Zr3MoN4 (Pmm2)

Zr3MoN4 was built from Zr3TaN4 (Pmm2; itself made from ZrN by substitution) by replacing Ta by Mo.

We optimised the atoms and lattice with plane-wave r2SCAN, keeping the symmetry. For comparison we relaxed it with PBEsol.

Computing times, on virtual CPUs of a shared AMD EPYC server
Method | k-points | One run
r2SCAN | 12×7×7 | 1.9 min on 1 CPU
PBEsol | 12×7×7 | 47 s on 1 CPU
One run is the wall time to compute the 8-atom cell from scratch, at fixed geometry with those k-points, plus any analysis of its bands, orbitals and charges, which differs between methods.

The resistivity is only the part that phonons cause in a perfect, ordered crystal, by the Boltzmann equation with harmonic phonons and no thermal expansion. In tests, half of 74 compounds measured 1.1 to 2 times r2SCAN's value, or 1.2 to 2.1 times PBEsol's, in part from their defects. A quarter measured more, carbides often several times as much, and a few about a third less than was computed. With a mean free path under about 3 nm a real metal's resistivity begins to saturate. That is left out, and may be why PBEsol puts titanium's and vanadium's about 25% high. Vanadium's is 60% high in r2SCAN, which makes its coupling too strong. The mean over directions is the inverse of the mean conductivity, and is near a polycrystal's value.

data_Zr3MoN4
_symmetry_space_group_name_H-M 'Pmm2'
_symmetry_Int_Tables_number 25
_cell_length_a 3.087
_cell_length_b 5.566
_cell_length_c 5.337
_cell_angle_alpha 90
_cell_angle_beta 90
_cell_angle_gamma 90
loop_
_atom_site_label
_atom_site_fract_x
_atom_site_fract_y
_atom_site_fract_z
N1 0.5 0.2586 0.9927
N2 0 0.2557 0.5065
Zr1 0 0 0.1664
Zr2 0.5 0.5 0.3333
Zr3 0.5 0 0.6664
Mo1 0 0.5 0.8354

Property | r2SCAN | PBEsol
Formation energy (eV/atom) | −1.481 | −1.494
Volume per atom (Å³) | 11.46 | 11.20
Resistivity from phonons at 300 K (mean over directions), in μΩ cm | 58.4 | 41.4
Bulk modulus (GPa) | n/a | 285

It has no band gap in r2SCAN, and the states at the Fermi level are mainly Zr d and Mo d.

At 0 K, r2SCAN finds no imaginary vibration in a supercell of 128 atoms.